Computed properties of Cd5S2Te3 (I-4m2)

This crystal was derived from Zn5S2Te3 (I-4m2; itself made from ZnTe by substitution) by replacing Zn by Cd.

How was it computed?
r2SCAN: meta-GGA DFT (our DFT code), gave the structure
HSE06: hybrid DFT (our DFT code), at the r2SCAN geometry

Computing times, on virtual CPUs of a shared AMD EPYC server
Method | k-points | One run
r2SCAN (our DFT code) | 5×5×5 | 86 s on 1 CPU
LAK (VASP) | 5×5×5 | not given
TASK (VASP) | 5×5×5 | not given
HSE06 (our DFT code) | 3×3×3 | 73 s on 2 CPUs
HISS (our DFT code) | 3×3×3 | 74 s on 2 CPUs
One run is the wall time to compute the 10-atom cell from scratch, at fixed geometry with those k-points, plus any analysis of its bands, orbitals and charges, which differs between methods.

Spin-orbit coupling is left out of the properties listed below, though the crystal holds Te. The formation energy's elemental references include the S8 molecule. For the thermal conductivity, force constants were fitted to randomly displaced supercells, with k-meshes of their own, for the phonons' Boltzmann equation with three-phonon, four-phonon and isotope scattering. The crystal is perfect, ordered and at its 0 K volume, and conduction and scattering by electrons are left out. With r2SCAN or PBEsol, half of about 90 measured crystals came within a fifth and nine in ten within a factor of 2, not counting the softest and most anharmonic, for which no value is given. A random alloy can conduct several times less than an ordered one, and tens of times less if its masses differ widely. A learned potential lacks long-range dipole forces, and is typically 10 to 25% from DFT.

Where are the atoms?
The crystal is tetragonal (I-4m2). Its primitive cell in JSON:
{"lattice_angstrom": [[0.0, -4.4817, 0.0], [-4.4817, 0.0, 0.0], [2.2409, -2.2409, -15.4107]], "species": ["S", "S", "Cd", "Cd", "Cd", "Cd", "Cd", "Te", "Te", "Te"], "fractional": [[0.9584, 0.5416, 0.0831], [0.5416, 0.9584, 0.9169], [0.5, 0.5, 0.0], [0.916, 0.084, 0.1681], [0.3055, 0.6945, 0.389], [0.6945, 0.3055, 0.611], [0.084, 0.916, 0.8319], [0.3608, 0.1392, 0.2785], [0.75, 0.75, 0.5], [0.1392, 0.3608, 0.7215]]}

What is known of its stability?
At 0 K, r2SCAN finds no imaginary vibration at the zone centre.

What does the calculation predict?
Property | r2SCAN | HSE06
Band gap (eV) | 1.02 | 1.42
Formation energy (eV/atom) | −0.641 | n/a
Volume per atom (Å³) | 30.95 | n/a
Mean lattice thermal conductivity at 300 K (W/(m K)) | 3.60 | n/a

In r2SCAN the gap is direct; the valence edge is mainly Te p; the conduction edge is mainly Cd s. LDA in the program VASP disagrees on the band gap, giving 0.49 eV. Local-orbital WC in the program SIESTA disagrees on the formation energy, giving −0.409 eV/atom.